Relaxed structures: Ti2CoNiSi2

Biaxial strain was applied to Ti2CoNiSi2 in the (010) plane. Positive strain is tensile. Indices refer to the conventional cell of the ordered crystal (Amm2). On the hexagonal axes of the simpler crystal in which Co and Ni aren't told apart, (010) is of the type {10-10}. The atoms and the rest of the lattice relaxed, so that the only stress is the imposed one.

Ti2CoNiSi2 (Amm2), -3% biaxial strain in the (010) plane, relaxed in PBEsol:
{"group": "Amm2", "cell": {"a": 7.1, "b": 10.673, "c": 5.815}, "sites": [["Co", "2a", 0, 0, 0.2486], ["Co", "4e", 0.5, 0.1229, 0.8843], ["Ni", "2b", 0.5, 0, 0.2494], ["Ni", "4d", 0, 0.1244, 0.8801], ["Si", "4c", 0.2497, 0, 0.0044], ["Si", "4d", 0, 0.1662, 0.4974], ["Si", "4e", 0.5, 0.1655, 0.5025], ["Ti", "4c", 0.2478, 0, 0.5701], ["Ti", "8f", 0.2523, 0.2121, 0.2061]]}

Ti2CoNiSi2 (Amm2), -1.5% biaxial strain in the (010) plane, relaxed in PBEsol:
{"group": "Amm2", "cell": {"a": 7.21, "b": 10.527, "c": 5.905}, "sites": [["Co", "2a", 0, 0, 0.247], ["Co", "4e", 0.5, 0.1226, 0.8819], ["Ni", "2b", 0.5, 0, 0.2469], ["Ni", "4d", 0, 0.1229, 0.8782], ["Si", "4c", 0.2501, 0, 0.0027], ["Si", "4d", 0, 0.1668, 0.4975], ["Si", "4e", 0.5, 0.1659, 0.5023], ["Ti", "4c", 0.248, 0, 0.5705], ["Ti", "8f", 0.2525, 0.2132, 0.21]]}

Ti2CoNiSi2 (Amm2), +1.5% biaxial strain in the (010) plane, relaxed in PBEsol:
{"group": "Amm2", "cell": {"a": 7.429, "b": 10.274, "c": 6.085}, "sites": [["Co", "2a", 0, 0, 0.7568], ["Co", "4e", 0.5, 0.1224, 0.123], ["Ni", "2b", 0.5, 0, 0.7578], ["Ni", "4d", 0, 0.1215, 0.1251], ["Si", "4c", 0.2508, 0, 0.0015], ["Si", "4d", 0, 0.1672, 0.5022], ["Si", "4e", 0.5, 0.1662, 0.4977], ["Ti", "4c", 0.2485, 0, 0.4281], ["Ti", "8f", 0.253, 0.215, 0.7826]]}

Ti2CoNiSi2 (Amm2), +3% biaxial strain in the (010) plane, relaxed in PBEsol:
{"group": "Amm2", "cell": {"a": 7.539, "b": 10.155, "c": 6.175}, "sites": [["Co", "2a", 0, 0, 0.7591], ["Co", "4e", 0.5, 0.1225, 0.1253], ["Ni", "2b", 0.5, 0, 0.76], ["Ni", "4d", 0, 0.1212, 0.1268], ["Si", "4c", 0.2511, 0, 0.0039], ["Si", "4d", 0, 0.1671, 0.5021], ["Si", "4e", 0.5, 0.1662, 0.4975], ["Ti", "4c", 0.2489, 0, 0.4273], ["Ti", "8f", 0.2534, 0.2159, 0.7788]]}

Ti2CoNiSi2 (Amm2), +3% biaxial strain in the (010) plane, other dimensions held, relaxed in PBEsol:
{"group": "Amm2", "cell": {"a": 7.539, "b": 10.396, "c": 6.175}, "sites": [["Co", "2a", 0, 0, 0.7565], ["Co", "4e", 0.5, 0.1225, 0.1236], ["Ni", "2b", 0.5, 0, 0.7578], ["Ni", "4d", 0, 0.1215, 0.1253], ["Si", "4c", 0.251, 0, 0.0017], ["Si", "4d", 0, 0.1671, 0.5024], ["Si", "4e", 0.5, 0.1664, 0.4978], ["Ti", "4c", 0.2488, 0, 0.4282], ["Ti", "8f", 0.2532, 0.2153, 0.782]]}
